Relaxed structures from a DFT study of B on Hf's site in HfO2 (P42/nmc)

They can include metastable forms and reference structures, such as a clean host or a free molecule. Learned potentials proposed many of the starting structures, and made any amorphous part.

A periodic cell (BHf19O40, charge -1), relaxed in r2SCAN:
60
Lattice="3.5764 7.1528 -5.2019 3.5764 7.1528 5.2019 7.1528 -3.5764 -5.2019" pbc="T T T"
O 9.897 2.848 -8.092
O 8.007 4.481 -7.551
Hf 6.27 4.426 -6.517
Hf 9.725 4.53 -6.515
O 6.386 2.68 -5.516
O 9.866 2.748 -5.513
O 6.14 6.171 -5.473
O 9.966 6.303 -5.469
O 13.532 9.79 -5.527
O 4.344 4.257 -5.017
O 7.975 7.958 -5.021
O 8.162 0.92 -4.883
O 8.121 4.543 -4.945
O 11.65 8.135 -4.881
O 4.535 7.995 -4.696
Hf 4.446 6.066 -4.013
Hf 8.062 9.719 -3.958
Hf 8.079 -0.877 -3.866
Hf 8.072 2.725 -3.934
Hf 11.663 9.891 -3.87
Hf 4.503 2.569 -3.847
Hf 7.962 6.308 -3.778
Hf 11.572 6.41 -3.815
O 2.658 2.588 -2.974
O 6.341 10.164 -3.042
O 6.231 -0.957 -2.896
O 9.828 2.619 -2.919
O 6.275 2.698 -2.913
O 6.178 6.032 -2.922
O 9.842 9.918 -2.913
O 9.811 6.177 -2.85
O 8.146 8.052 -2.525
O 4.375 4.412 -2.362
O 4.496 0.94 -2.334
O 7.998 0.884 -2.3
O 8.039 4.439 -2.295
O 11.621 8.047 -2.315
O 8.136 11.788 -2.349
O 4.596 8.392 -1.979
Hf 6.293 11.608 -1.444
Hf 2.671 0.822 -1.309
Hf 6.258 0.91 -1.299
Hf 6.177 4.535 -1.347
Hf 9.818 4.456 -1.279
Hf 9.73 8.033 -1.321
Hf 2.662 4.468 -1.198
B 5.18 8.671 -0.793
O 5.964 9.738 -0.463
O 2.634 2.626 -0.359
O 6.2 2.698 -0.295
O 9.977 6.259 -0.311
O 6.264 6.058 -0.084
O 4.346 4.433 0.254
O 8.226 4.448 0.28
O 8.242 8.04 0.272
O 4.57 8.085 0.36
Hf 8.018 6.269 1.224
Hf 4.572 6.181 1.317
O 6.335 6.358 2.376
O 4.449 7.964 2.962

A periodic cell (BHf19O40, charge +1), relaxed in r2SCAN:
60
Lattice="3.5764 7.1528 -5.2019 3.5764 7.1528 5.2019 7.1528 -3.5764 -5.2019" pbc="T T T"
O 9.903 2.797 -8.079
O 9.967 6.079 -7.98
O 8.034 4.403 -7.634
Hf 6.332 4.36 -6.569
Hf 9.971 4.481 -6.439
O 6.292 6.133 -5.601
O 9.937 2.605 -5.48
O 6.245 2.749 -5.392
O 9.7 6.362 -5.41
O 13.317 9.877 -5.445
O 7.959 0.903 -4.97
O 8.175 4.376 -5.04
O 11.817 7.893 -4.983
O 4.672 7.948 -4.791
O 7.789 8.071 -4.633
Hf 4.455 6.091 -3.967
Hf 7.989 6.138 -4.032
Hf 8.127 -0.945 -3.929
Hf 4.515 2.605 -3.863
Hf 8.057 2.662 -3.862
Hf 11.62 9.805 -3.925
Hf 8.077 9.944 -3.947
Hf 11.408 6.316 -3.733
O 6.296 10.319 -3.091
O 6.245 5.924 -3.038
O 9.894 2.608 -2.853
O 6.285 2.807 -2.805
O 9.752 9.663 -2.783
O 9.574 6.618 -2.744
O 8.006 0.993 -2.362
O 4.4 4.397 -2.409
O 8.136 4.456 -2.424
O 11.655 8.096 -2.367
O 8.197 11.737 -2.411
O 4.539 0.961 -2.145
O 4.801 8.1 -2.078
O 7.35 8.361 -1.777
Hf 6.318 11.671 -1.469
Hf 2.682 4.508 -1.364
Hf 6.252 4.576 -1.389
Hf 2.662 0.869 -1.292
Hf 6.349 0.93 -1.263
Hf 9.769 4.437 -1.264
B 5.971 7.838 -1.302
Hf 9.858 8.029 -1.108
O 6.619 9.151 -0.719
O 6.009 6.611 -0.558
O 2.669 2.737 -0.42
O 6.36 2.609 -0.175
O 9.989 6.128 -0.197
O 4.713 4.514 0.174
O 7.885 4.578 0.191
O 7.776 11.489 0.173
O 8.519 7.951 0.521
O 4.101 8.159 0.456
Hf 4.528 6.309 1.202
Hf 8.191 6.199 1.402
O 6.205 9.705 2.049
O 6.319 6.501 2.165
O 4.376 8.202 2.996

A periodic cell (BHf19O40, charge +3), relaxed in r2SCAN:
60
Lattice="3.5764 7.1528 -5.2019 3.5764 7.1528 5.2019 7.1528 -3.5764 -5.2019" pbc="T T T"
O 9.804 2.915 -8.014
O 7.881 4.622 -7.689
Hf 6.259 4.344 -6.494
Hf 9.769 4.557 -6.488
O 6.316 6.182 -5.65
O 9.843 2.662 -5.378
O 9.666 6.387 -5.437
O 13.473 9.89 -5.381
O 6.328 2.716 -5.322
O 8.105 4.396 -5.059
O 11.821 8.106 -4.907
O 7.995 0.86 -4.841
O 7.834 8.138 -4.793
O 4.796 8 -4.621
Hf 7.872 6.191 -4.115
Hf 8.122 10.023 -4.006
Hf 4.357 2.525 -3.929
Hf 4.369 6.109 -3.941
Hf 11.722 6.424 -3.86
Hf 11.552 9.926 -3.919
Hf 7.943 2.687 -3.836
Hf 8.254 -0.941 -3.684
O 6.191 5.971 -3.001
O 9.905 5.957 -2.866
O 6.363 -1.045 -2.803
O 9.709 2.541 -2.755
O 2.654 2.565 -2.764
O 6.102 2.701 -2.781
O 6.484 10.143 -2.807
O 9.751 9.744 -2.74
O 8.963 7.05 -2.558
O 8.009 4.347 -2.437
O 4.314 4.485 -2.446
O 4.373 0.684 -2.329
O 7.959 0.848 -2.256
O 11.652 8.026 -2.336
O 4.662 8.307 -1.892
Hf 6.179 4.473 -1.484
Hf 6.162 0.904 -1.315
Hf 9.737 4.372 -1.33
Hf 2.676 4.539 -1.277
Hf 6.259 11.612 -1.323
Hf 2.626 1.005 -1.117
Hf 10.011 8.053 -1.015
B 5.325 8.283 -0.639
O 6.01 6.875 -0.438
O 6.262 2.632 -0.207
O 2.704 2.839 -0.184
O 9.957 6.088 -0.21
O 6.057 9.489 -0.195
O 7.897 4.528 0.108
O 4.648 4.596 0.114
O 7.868 11.442 0.151
O 8.375 8.01 0.252
O 4.187 8.179 0.393
O 6.258 6.715 1.018
Hf 8.329 6.223 1.206
Hf 4.236 6.283 1.311
O 4.675 4.777 2.741
O 4.481 7.762 3.025

A periodic cell (BHf19O40, atomic moments summing to 0.9 μB), relaxed in r2SCAN:
60
Lattice="3.5764 7.1528 -5.2019 3.5764 7.1528 5.2019 7.1528 -3.5764 -5.2019" pbc="T T T"
O 9.897 2.853 -8.06
O 8.01 4.494 -7.556
Hf 6.275 4.407 -6.494
Hf 9.736 4.501 -6.51
O 6.328 2.639 -5.509
O 9.878 2.751 -5.471
O 6.127 6.182 -5.493
O 13.481 9.814 -5.479
O 9.96 6.263 -5.439
O 7.991 7.91 -5.057
O 4.329 4.276 -5.002
O 8.086 4.508 -4.971
O 8.188 0.902 -4.889
O 11.583 8.151 -4.871
O 4.538 8.033 -4.7
Hf 4.455 6.096 -4.019
Hf 8.068 9.663 -3.985
Hf 4.474 2.546 -3.887
Hf 8.07 2.695 -3.936
Hf 11.666 9.914 -3.869
Hf 8.114 -0.866 -3.838
Hf 7.973 6.272 -3.8
Hf 11.574 6.428 -3.816
O 2.644 2.526 -2.981
O 6.383 10.207 -3.04
O 6.256 -0.951 -2.86
O 9.798 2.622 -2.88
O 6.267 2.753 -2.948
O 6.183 6.017 -2.933
O 9.832 9.92 -2.91
O 9.823 6.197 -2.822
O 8.122 8.045 -2.569
O 4.552 0.954 -2.367
O 4.346 4.394 -2.372
O 7.997 0.896 -2.306
O 8.068 4.451 -2.324
O 11.631 8.051 -2.306
O 8.151 11.89 -2.293
O 4.613 8.405 -1.978
Hf 6.191 4.426 -1.472
Hf 6.315 11.638 -1.436
Hf 2.719 0.837 -1.343
Hf 6.276 0.869 -1.271
Hf 9.695 8.021 -1.349
Hf 2.653 4.504 -1.204
Hf 9.818 4.476 -1.248
B 5.192 8.702 -0.792
O 5.961 9.777 -0.463
O 2.767 2.656 -0.362
O 6.155 2.684 -0.319
O 9.939 6.273 -0.269
O 6.027 5.969 -0.137
O 8.134 7.992 0.217
O 4.424 4.482 0.311
O 8.148 4.477 0.259
O 4.603 8.114 0.362
Hf 8.102 6.267 1.268
Hf 4.524 6.277 1.413
O 6.368 6.433 2.317
O 4.44 7.931 2.986

A periodic cell (BHf19O40, charge +2, atomic moments summing to 0.9 μB), relaxed in r2SCAN:
60
Lattice="3.5764 7.1528 -5.2019 3.5764 7.1528 5.2019 7.1528 -3.5764 -5.2019" pbc="T T T"
O 9.787 2.726 -8.069
O 10.019 6.138 -7.953
O 8.037 4.506 -7.587
Hf 6.316 4.438 -6.524
Hf 9.835 4.517 -6.5
O 6.231 6.213 -5.61
O 13.314 9.956 -5.46
O 9.971 2.742 -5.444
O 6.276 2.796 -5.371
O 9.808 6.295 -5.33
O 8.025 0.979 -4.962
O 8.139 4.453 -5.008
O 11.819 7.947 -4.983
O 7.855 8.079 -4.625
Hf 8.17 -0.858 -3.971
Hf 11.604 9.863 -3.968
Hf 4.42 6.203 -3.913
Hf 7.974 6.188 -3.944
Hf 8.086 9.93 -3.915
Hf 4.648 -0.851 -3.772
Hf 4.551 2.71 -3.822
Hf 8.032 2.735 -3.838
Hf 11.469 6.338 -3.737
O 6.21 5.809 -3.09
O 9.883 2.627 -2.881
O 6.311 10.195 -2.94
O 6.28 2.792 -2.767
O 9.799 9.709 -2.773
O 9.627 6.539 -2.716
O 8.018 1.018 -2.367
O 4.358 4.376 -2.368
O 8.124 4.446 -2.366
O 8.2 11.798 -2.427
O 11.664 7.974 -2.336
O 4.611 7.784 -2.182
O 4.575 0.852 -2.107
O 7.664 8.07 -1.894
Hf 6.316 11.823 -1.483
Hf 2.651 0.903 -1.372
Hf 6.236 4.509 -1.371
Hf 2.682 4.582 -1.283
Hf 6.379 0.886 -1.219
Hf 9.792 4.556 -1.248
Hf 9.889 8.084 -1.129
O 6.707 8.584 -1.124
B 5.42 7.667 -0.998
O 5.863 6.392 -0.559
O 2.611 2.736 -0.397
O 6.331 2.627 -0.181
O 9.956 6.234 -0.154
O 4.62 8.231 0.142
O 4.551 4.462 0.204
O 7.884 4.616 0.247
O 7.736 11.5 0.161
O 0.998 0.865 0.349
O 8.444 8.054 0.509
Hf 4.538 6.269 1.231
O 6.252 9.601 2.044
O 6.322 6.533 2.134
O 4.338 8.16 2.848

A periodic cell (BHf19O40, charge +3), relaxed in r2SCAN:
60
Lattice="3.5764 7.1528 -5.2019 3.5764 7.1528 5.2019 7.1528 -3.5764 -5.2019" pbc="T T T"
O 9.789 2.5 -8.197
O 8.122 4.504 -7.581
Hf 6.296 4.48 -6.682
Hf 9.879 4.613 -6.327
O 6.119 6.158 -5.567
O 9.84 2.658 -5.499
O 13.407 10.051 -5.488
O 6.252 2.883 -5.425
O 9.744 6.472 -5.336
O 11.852 7.992 -5.067
O 7.877 1.004 -4.967
O 8.174 4.545 -4.972
O 7.725 8.111 -4.8
Hf 8.059 -0.805 -4.034
Hf 4.387 6.206 -4.016
Hf 8.03 6.301 -3.95
Hf 8.144 9.909 -3.981
Hf 8.128 2.767 -3.947
Hf 11.63 9.868 -3.948
Hf 4.61 -0.821 -3.771
Hf 4.603 2.703 -3.837
Hf 11.499 6.37 -3.714
O 2.734 2.716 -3.02
O 9.929 2.798 -2.863
O 6.234 6.405 -2.943
O 9.871 9.819 -2.858
O 6.368 2.686 -2.785
O 6.434 -0.932 -2.716
O 9.659 6.494 -2.719
O 6.226 9.742 -2.561
O 8.208 0.932 -2.499
O 4.576 4.494 -2.452
O 8.053 11.622 -2.495
O 8.034 4.541 -2.398
O 11.601 8.022 -2.321
O 4.555 0.861 -2.208
O 4.438 7.636 -2.168
O 7.951 8.297 -2.247
B 5.677 7.118 -1.808
O 6.686 8.632 -1.714
Hf 2.743 4.54 -1.472
Hf 6.457 0.893 -1.396
Hf 9.783 4.633 -1.354
Hf 6.33 11.922 -1.388
Hf 6.296 4.404 -1.269
Hf 2.684 0.937 -1.208
Hf 9.848 8.151 -1.133
O 5.951 6.444 -0.618
O 6.258 2.58 -0.209
O 2.633 2.86 -0.226
O 9.904 6.246 -0.116
O 4.611 4.49 0.153
O 7.673 11.482 0.16
O 7.852 4.594 0.252
O 1.065 0.922 0.4
O 8.291 8.083 0.394
O 4.207 8.217 0.421
Hf 4.523 6.332 1.119
O 6.262 6.377 2.18
O 4.445 8.361 3.015

A periodic cell (BHf19O40, atomic moments summing to 0.9 μB), relaxed in r2SCAN:
60
Lattice="3.5764 7.1528 -5.2019 3.5764 7.1528 5.2019 7.1528 -3.5764 -5.2019" pbc="T T T"
O 9.728 2.48 -8.192
O 8.141 4.449 -7.568
Hf 6.315 4.527 -6.599
Hf 9.86 4.593 -6.351
O 6.471 6.265 -5.616
O 9.886 2.684 -5.533
O 6.322 2.798 -5.452
O 9.59 6.41 -5.522
O 13.43 9.886 -5.515
O 4.591 4.544 -5.04
O 8.17 4.463 -4.945
O 11.515 8.088 -4.866
O 8.007 0.962 -4.841
O 7.908 8.212 -4.809
Hf 4.511 2.739 -4.014
Hf 4.304 6.247 -4.01
Hf 8.085 6.334 -4.011
Hf 11.539 9.953 -3.952
Hf 8.204 -0.839 -3.931
Hf 8.073 2.761 -3.852
Hf 8.045 10.019 -3.897
Hf 4.695 -0.859 -3.812
Hf 11.867 6.339 -3.828
O 9.92 5.987 -3.016
O 6.216 6.384 -2.991
O 9.888 2.794 -2.934
O 6.495 -1.045 -2.809
O 6.251 2.713 -2.813
O 9.826 9.836 -2.83
O 6.33 9.948 -2.823
O 2.88 2.618 -2.743
O 4.523 4.571 -2.417
O 8.487 7.494 -2.35
O 8.086 11.701 -2.381
O 8.117 0.979 -2.282
O 8.029 4.467 -2.346
O 4.572 0.707 -2.241
O 4.514 7.698 -2.188
O 11.635 7.816 -2.229
B 5.63 6.985 -1.849
Hf 2.757 4.545 -1.362
Hf 9.893 4.491 -1.425
Hf 6.361 0.971 -1.287
Hf 6.29 4.427 -1.315
Hf 6.34 11.552 -1.298
Hf 2.809 0.995 -1.203
Hf 9.928 8.092 -1.1
O 5.958 6.456 -0.651
O 6.252 2.72 -0.237
O 2.681 2.825 -0.223
O 9.975 6.18 -0.249
O 6.315 10.013 -0.033
O 4.553 4.546 0.206
O 7.914 4.583 0.23
O 1.085 0.897 0.354
O 8.353 8.054 0.39
O 4.186 8.229 0.398
Hf 4.51 6.407 1.221
O 6.35 6.174 2.049
O 4.618 7.994 2.938

A periodic cell (BHf19O40, charge -1), relaxed in r2SCAN:
60
Lattice="3.5764 7.1528 -5.2019 3.5764 7.1528 5.2019 7.1528 -3.5764 -5.2019" pbc="T T T"
O 9.785 2.356 -8.304
O 8.124 4.458 -7.598
Hf 6.342 4.463 -6.54
Hf 9.882 4.569 -6.444
O 9.645 2.649 -5.702
O 6.337 2.698 -5.577
O 13.468 9.845 -5.636
O 6.196 6.223 -5.485
O 9.806 6.411 -5.517
O 7.957 0.802 -5.025
O 11.809 7.929 -5.05
O 4.344 4.401 -4.89
O 8.03 4.533 -4.943
O 7.765 8.07 -4.635
Hf 8.097 2.634 -4.054
Hf 4.383 6.362 -4.032
Hf 11.545 9.724 -3.997
Hf 8.102 -0.947 -3.866
Hf 11.461 6.23 -3.918
Hf 4.468 2.717 -3.759
Hf 7.848 6.233 -3.792
O 9.869 2.939 -3.103
O 6.368 2.624 -2.975
O 2.574 2.752 -2.99
O 6.276 -0.666 -2.906
O 6.051 5.984 -2.92
O 9.733 6.296 -2.891
O 9.764 9.812 -2.932
O 6.32 10.007 -2.944
O 4.163 8.018 -2.622
O 11.473 8.02 -2.454
O 8.232 0.985 -2.402
O 8.004 4.56 -2.29
O 8.085 11.736 -2.305
O 4.461 4.18 -2.173
O 4.495 1.126 -2.14
O 7.869 7.868 -1.891
Hf 6.423 0.974 -1.471
Hf 2.553 4.468 -1.508
Hf 9.837 4.408 -1.447
Hf 6.228 4.667 -1.273
Hf 9.813 7.966 -1.252
Hf 2.736 0.929 -1.21
Hf 6.381 11.296 -1.241
B 7.147 7.997 -0.649
O 6.551 9.368 -0.387
O 6.25 2.622 -0.305
O 2.797 2.812 -0.32
O 9.761 6.121 -0.286
O 6.471 6.68 -0.265
O 1.02 0.969 0.146
O 7.873 4.42 0.274
O 4.77 4.7 0.318
O 4.189 8.071 0.269
O 8.264 8.031 0.442
Hf 4.463 2.845 1.185
Hf 8.116 6.134 1.285
Hf 4.595 6.427 1.358
O 6.381 6.349 2.372
O 4.53 8.111 2.828

A periodic cell (BHf19O40, charge +1), relaxed in r2SCAN:
60
Lattice="3.5764 7.1528 -5.2019 3.5764 7.1528 5.2019 7.1528 -3.5764 -5.2019" pbc="T T T"
O 9.761 2.582 -8.168
O 8.148 4.585 -7.554
Hf 6.378 4.476 -6.614
Hf 9.939 4.575 -6.363
O 9.822 2.668 -5.504
O 6.173 6.167 -5.524
O 13.408 10.005 -5.497
O 6.274 2.853 -5.43
O 9.756 6.428 -5.354
O 7.917 0.995 -4.966
O 8.149 4.53 -4.964
O 11.845 7.956 -5.021
O 7.774 8.125 -4.795
Hf 8.159 -0.798 -4.035
Hf 4.383 6.221 -3.956
Hf 8.009 6.293 -3.975
Hf 11.623 9.806 -4
Hf 4.557 2.709 -3.903
Hf 8.075 2.75 -3.898
Hf 8.066 9.898 -3.851
Hf 4.671 -0.847 -3.77
Hf 11.479 6.322 -3.737
O 6.269 10.317 -3.028
O 9.929 2.737 -2.903
O 6.286 6.369 -2.881
O 6.257 2.775 -2.817
O 9.891 9.81 -2.846
O 6.504 -0.93 -2.742
O 9.631 6.473 -2.742
O 8.061 1.157 -2.379
O 4.489 4.51 -2.447
O 8.029 4.468 -2.374
O 8.204 11.774 -2.433
O 11.601 7.989 -2.338
O 4.557 0.833 -2.198
O 4.502 7.625 -2.141
O 7.914 8.414 -2.14
B 5.838 7.229 -1.724
O 6.649 8.423 -1.459
Hf 6.349 11.859 -1.509
Hf 2.699 4.567 -1.417
Hf 2.668 0.902 -1.288
Hf 6.381 0.915 -1.337
Hf 6.243 4.406 -1.279
Hf 9.757 4.585 -1.325
Hf 9.809 8.112 -1.164
O 5.886 6.33 -0.573
O 2.555 2.779 -0.458
O 6.308 2.603 -0.219
O 9.889 6.225 -0.165
O 7.681 11.496 0.146
O 4.525 4.426 0.179
O 7.878 4.574 0.266
O 1.069 0.903 0.425
O 8.384 8.062 0.435
O 4.192 8.17 0.429
Hf 4.559 6.28 1.134
O 6.279 9.736 2.045
O 6.31 6.471 2.163
O 4.405 8.294 3.012

A periodic cell (BHf19O40, charge +1), relaxed in r2SCAN:
60
Lattice="3.5764 7.1528 -5.2019 3.5764 7.1528 5.2019 7.1528 -3.5764 -5.2019" pbc="T T T"
O 9.737 2.539 -8.16
O 8.084 4.433 -7.578
Hf 6.271 4.512 -6.616
Hf 9.841 4.574 -6.382
O 6.444 6.264 -5.635
O 9.539 6.4 -5.554
O 9.881 2.682 -5.505
O 13.425 9.858 -5.485
O 6.322 2.819 -5.403
O 4.577 4.536 -5.054
O 8.153 4.433 -4.974
O 11.488 8.07 -4.852
O 7.975 0.961 -4.81
O 7.86 8.215 -4.785
Hf 7.994 6.277 -4.146
Hf 4.532 2.721 -4.028
Hf 4.311 6.241 -3.996
Hf 8.189 -0.873 -3.91
Hf 11.512 9.914 -3.905
Hf 8.016 10.053 -3.929
Hf 4.667 -0.858 -3.822
Hf 8.078 2.767 -3.813
Hf 11.911 6.341 -3.823
O 9.868 6.037 -2.978
O 6.268 6.479 -2.98
O 9.89 2.811 -2.895
O 6.463 -1.063 -2.823
O 6.246 2.713 -2.78
O 9.757 9.769 -2.778
O 6.327 9.931 -2.811
O 2.918 2.653 -2.727
O 8.984 7.14 -2.548
O 8.028 4.476 -2.353
O 4.563 4.634 -2.441
O 8.064 11.705 -2.412
O 4.563 0.721 -2.264
O 8.109 0.973 -2.27
O 4.523 7.734 -2.179
O 11.668 7.853 -2.234
B 5.644 7.029 -1.837
Hf 9.874 4.452 -1.359
Hf 2.807 4.566 -1.375
Hf 6.352 0.977 -1.278
Hf 6.298 4.431 -1.292
Hf 6.333 11.536 -1.298
Hf 2.79 1.03 -1.217
Hf 10.024 8.123 -1.018
O 5.971 6.48 -0.645
O 6.234 2.721 -0.203
O 2.667 2.852 -0.216
O 9.987 6.178 -0.244
O 6.311 10 -0.016
O 4.555 4.572 0.172
O 7.937 4.556 0.23
O 1.078 0.884 0.341
O 8.337 8.046 0.312
O 4.14 8.259 0.408
Hf 4.487 6.429 1.208
O 6.321 6.202 2.043
O 4.585 8.091 2.925

A periodic cell (BHf19O40, charge +2, atomic moments summing to 0.9 μB), relaxed in r2SCAN:
60
Lattice="3.5764 7.1528 -5.2019 3.5764 7.1528 5.2019 7.1528 -3.5764 -5.2019" pbc="T T T"
O 9.772 2.553 -8.198
O 8.116 4.517 -7.576
Hf 6.342 4.477 -6.62
Hf 9.903 4.608 -6.347
O 6.153 6.178 -5.557
O 9.826 2.694 -5.521
O 13.403 10.014 -5.513
O 6.298 2.85 -5.419
O 9.732 6.452 -5.335
O 8.149 4.549 -4.965
O 11.827 7.983 -5.026
O 7.946 0.984 -4.949
O 7.753 8.133 -4.73
Hf 8.165 -0.808 -3.982
Hf 4.353 6.206 -4.027
Hf 11.589 9.847 -3.953
Hf 4.571 2.723 -3.854
Hf 8.088 2.769 -3.915
Hf 8.024 6.301 -3.933
Hf 8.036 9.98 -3.934
Hf 4.667 -0.832 -3.768
Hf 11.492 6.356 -3.739
O 2.707 2.64 -3.107
O 9.916 2.751 -2.913
O 6.211 6.319 -2.932
O 6.293 10.165 -2.897
O 6.302 2.78 -2.801
O 9.798 9.776 -2.83
O 6.476 -0.934 -2.716
O 9.683 6.475 -2.724
O 4.505 4.493 -2.453
O 8.179 11.792 -2.469
O 8.081 1.097 -2.412
O 8.049 4.524 -2.374
O 11.611 8.034 -2.326
O 4.565 0.87 -2.175
O 4.486 7.691 -2.193
O 7.896 8.043 -2.134
B 5.727 7.138 -1.801
O 6.743 8.272 -1.503
Hf 6.341 11.881 -1.507
Hf 2.728 4.575 -1.43
Hf 2.679 0.922 -1.264
Hf 6.408 0.926 -1.327
Hf 6.271 4.402 -1.295
Hf 9.791 4.614 -1.319
Hf 9.9 8.119 -1.118
O 5.856 6.363 -0.608
O 2.616 2.806 -0.381
O 6.293 2.624 -0.211
O 9.899 6.244 -0.136
O 7.692 11.473 0.118
O 4.531 4.488 0.159
O 7.86 4.598 0.262
O 1.049 0.92 0.392
O 8.354 8.087 0.435
O 4.216 8.219 0.396
Hf 4.552 6.345 1.153
O 6.321 6.483 2.144
O 4.429 8.27 2.981

A periodic cell (BHf47O96, charge -1), relaxed in r2SCAN:
144
Lattice="0 -7.1528 10.4038 7.1528 -10.7293 0 7.1528 10.7293 0" pbc="T T T"
O 4.408 0.814 0.156
O 8.038 -6.258 0.299
O 4.482 -6.25 0.294
O 4.449 -2.662 0.266
O 8.101 -2.719 0.296
O 11.646 -2.717 0.336
O 8.103 0.872 0.299
O 11.646 0.885 0.292
O 4.489 4.41 0.293
O 8.029 4.428 0.282
O 7.99 7.97 0.285
O 0.855 0.89 0.45
Hf 11.628 -4.555 1.317
Hf 4.48 -4.44 1.283
Hf 0.9 -0.993 1.27
Hf 8.029 -0.931 1.288
Hf 11.627 -0.913 1.327
Hf 4.453 2.554 1.283
Hf 8.037 2.638 1.293
Hf 11.607 2.689 1.302
Hf 8.042 6.193 1.308
Hf 8.074 -8.021 1.365
Hf 8.062 -4.483 1.353
Hf 4.447 -0.873 1.359
O 9.889 -7.726 2.209
O 6.238 -8.103 2.328
O 2.683 -4.479 2.291
O 9.852 -4.484 2.348
O 6.247 -4.449 2.298
O 2.658 -1.079 2.259
O 6.264 -1.049 2.302
O 9.8 -0.865 2.297
O 13.456 -0.643 2.29
O 9.8 2.683 2.292
O 6.252 2.832 2.295
O 6.273 6.286 2.33
O 4.597 0.891 2.652
O 4.477 -6.28 2.877
O 8.001 -6.235 2.914
O 0.817 -2.656 2.913
O 4.473 -2.724 2.921
O 8.091 -2.734 2.898
O 11.653 -2.571 2.917
O 7.953 0.927 2.89
O 11.528 0.914 2.88
O 8.085 4.536 2.901
O 4.507 4.614 2.951
O 8.158 -9.557 3.205
Hf 2.652 -2.604 3.826
Hf 6.296 4.42 3.839
Hf 6.1 -9.866 3.882
Hf 6.24 -6.276 3.914
Hf 9.849 -6.302 3.88
Hf 2.719 -6.183 3.921
Hf 6.28 -2.677 3.906
Hf 9.855 -2.685 3.917
Hf 6.126 0.898 3.898
Hf 9.733 0.903 3.891
Hf 13.379 -2.787 4.006
B 8.732 -9.284 4.403
O 9.52 -8.234 4.766
O 6.232 -11.644 4.884
O 6.281 -8.043 4.943
O 6.375 -4.504 4.899
O 9.873 -4.469 4.916
O 2.757 -4.379 4.917
O 6.441 -0.859 4.865
O 9.92 -0.888 4.889
O 6.316 2.696 4.934
O 9.911 2.712 4.88
O 13.27 -4.613 4.955
O 2.666 -1.153 5.169
O 8.099 -9.863 5.536
O 4.546 -9.833 5.479
O 11.388 -6.434 5.513
O 8.137 -6.263 5.541
O 4.493 -6.223 5.46
O 0.679 -2.787 5.535
O 4.753 -2.667 5.536
O 8.118 -2.669 5.494
O 11.658 -2.735 5.534
O 4.647 0.862 5.527
O 8.203 0.92 5.525
O 8.134 4.485 5.508
Hf 4.478 -8.029 6.446
Hf 8.123 -11.748 6.519
Hf 11.604 -4.588 6.479
Hf 4.49 -4.439 6.501
Hf 8.07 -4.445 6.466
Hf 4.408 -0.897 6.499
Hf 8.024 -0.878 6.505
Hf 11.648 -0.917 6.489
Hf 8.079 2.687 6.501
Hf 11.715 -8.149 6.574
Hf 8.055 -7.978 6.628
Hf 0.887 -4.518 6.581
O 6.293 -11.631 7.5
O 6.221 -8.051 7.534
O 9.888 -8.052 7.48
O 2.703 -8.047 7.497
O 2.693 -4.51 7.509
O 6.295 -4.519 7.51
O 9.835 -4.529 7.527
O 13.401 -4.457 7.537
O 6.242 -0.93 7.514
O 9.843 -0.919 7.494
O 6.321 2.663 7.543
O 9.847 -11.583 7.646
O 4.476 -6.266 8.028
O 8.088 -13.406 8.1
O 4.472 -9.876 8.072
O 8.054 -9.777 8.122
O 8.063 -6.376 8.13
O 11.678 -6.266 8.103
O 0.886 -6.246 8.148
O 4.455 -2.755 8.1
O 8.052 -2.711 8.091
O 11.625 -2.669 8.106
O 8.05 0.84 8.097
O 4.485 0.913 8.128
Hf 6.254 -13.416 9.105
Hf 2.698 -9.875 9.08
Hf 6.252 -9.848 9.089
Hf 2.722 -6.297 9.077
Hf 6.242 -6.308 9.071
Hf 9.88 -6.278 9.114
Hf 6.26 -2.736 9.102
Hf 9.848 -2.694 9.087
Hf 6.275 0.837 9.135
Hf 9.837 -9.879 9.151
Hf 13.42 -6.263 9.189
Hf 2.704 -2.713 9.173
O 6.253 -15.188 10.132
O 6.242 -11.616 10.105
O 2.554 -8.082 10.071
O 6.321 -8.064 10.121
O 9.892 -8.065 10.105
O 13.42 -8.089 10.123
O 2.66 -4.527 10.106
O 6.251 -4.546 10.11
O 9.873 -4.48 10.104
O 6.237 -0.959 10.117
O 9.828 -0.915 10.104
O 9.877 -11.661 10.183
